Relaxed structures: Au4PbGeP4

Biaxial strain was applied to Au4PbGeP4 in the (010) plane. Positive strain is tensile. Indices refer to the conventional cell of the ordered crystal (Amm2). The atoms and the rest of the lattice relaxed, so that the only stress is the imposed one.

Au4PbGeP4 (Amm2), +0.75% biaxial strain in the (010) plane, relaxed in PBE (VASP):
{"group": "Amm2", "cell": {"a": 11.305, "b": 3.237, "c": 11.549}, "sites": [["Au", "2a", 0, 0, 0.78], ["Au", "2b", 0.5, 0, 0.2315], ["Au", "4c", 0.2657, 0, 0.9982], ["Ge", "2b", 0.5, 0, 0.4631], ["P", "4c", 0.2081, 0, 0.7998], ["P", "4c", 0.2952, 0, 0.2016], ["Pb", "2a", 0, 0, 0.5261]]}

Au4PbGeP4 (Amm2), +1.5% biaxial strain in the (010) plane, relaxed in PBE (VASP):
{"group": "Amm2", "cell": {"a": 11.389, "b": 3.221, "c": 11.635}, "sites": [["Au", "2a", 0, 0, 0.7804], ["Au", "2b", 0.5, 0, 0.2312], ["Au", "4c", 0.265, 0, 0.9984], ["Ge", "2b", 0.5, 0, 0.4615], ["P", "4c", 0.208, 0, 0.8], ["P", "4c", 0.2954, 0, 0.2016], ["Pb", "2a", 0, 0, 0.527]]}

Au4PbGeP4 (Amm2), +2.25% biaxial strain in the (010) plane, relaxed in PBE (VASP):
{"group": "Amm2", "cell": {"a": 11.473, "b": 3.206, "c": 11.721}, "sites": [["Au", "2a", 0, 0, 0.7807], ["Au", "2b", 0.5, 0, 0.231], ["Au", "4c", 0.2644, 0, 0.9986], ["Ge", "2b", 0.5, 0, 0.4601], ["P", "4c", 0.2079, 0, 0.8001], ["P", "4c", 0.2956, 0, 0.2016], ["Pb", "2a", 0, 0, 0.5277]]}

Au4PbGeP4 (Amm2), +2.25% biaxial strain in the (010) plane, other dimensions held, relaxed in PBE (VASP):
{"group": "Amm2", "cell": {"a": 11.473, "b": 3.254, "c": 11.721}, "sites": [["Au", "2a", 0, 0, 0.7806], ["Au", "2b", 0.5, 0, 0.2312], ["Au", "4c", 0.2649, 0, 0.9985], ["Ge", "2b", 0.5, 0, 0.4602], ["P", "4c", 0.2081, 0, 0.8], ["P", "4c", 0.2954, 0, 0.2018], ["Pb", "2a", 0, 0, 0.5273]]}
